Relaxed structures: TaSiC2

In TaSiC2, every Ta atom was replaced by Nb, Hf or W. Each began in the structure of TaSiC2, and the atoms and the lattice relaxed within its symmetry.

HfSiC2 (Pm), relaxed in LDA (Quantum ESPRESSO):
{"group": "Pm", "cell": {"a": 5.475, "b": 3.219, "c": 13.525, "beta": 98.88}, "sites": [["C", "1a", 0.1654, 0, 0.066], ["C", "1a", 0.2718, 0, 0.4517], ["C", "1a", 0.5694, 0, 0.8362], ["C", "1a", 0.8601, 0, 0.2294], ["C", "1a", 0.9963, 0, 0.6853], ["C", "1b", 0.1223, 0.5, 0.8815], ["C", "1b", 0.3731, 0.5, 0.2542], ["C", "1b", 0.4856, 0.5, 0.6448], ["C", "1b", 0.6116, 0.5, 0.0522], ["C", "1b", 0.7497, 0.5, 0.4626], ["Hf", "1a", 0.6246, 0, 0.5743], ["Hf", "1a", 0.7802, 0, 0.9865], ["Hf", "1a", 0.8969, 0, 0.3864], ["Hf", "1b", 0.1211, 0.5, 0.5914], ["Hf", "1b", 0.764, 0.5, 0.7759], ["Si", "1a", 0.1895, 0, 0.2015], ["Si", "1a", 0.2272, 0, 0.8177], ["Si", "1b", 0.2728, 0.5, 0.0148], ["Si", "1b", 0.4061, 0.5, 0.3977], ["Si", "1b", 0.6789, 0.5, 0.1898]]}
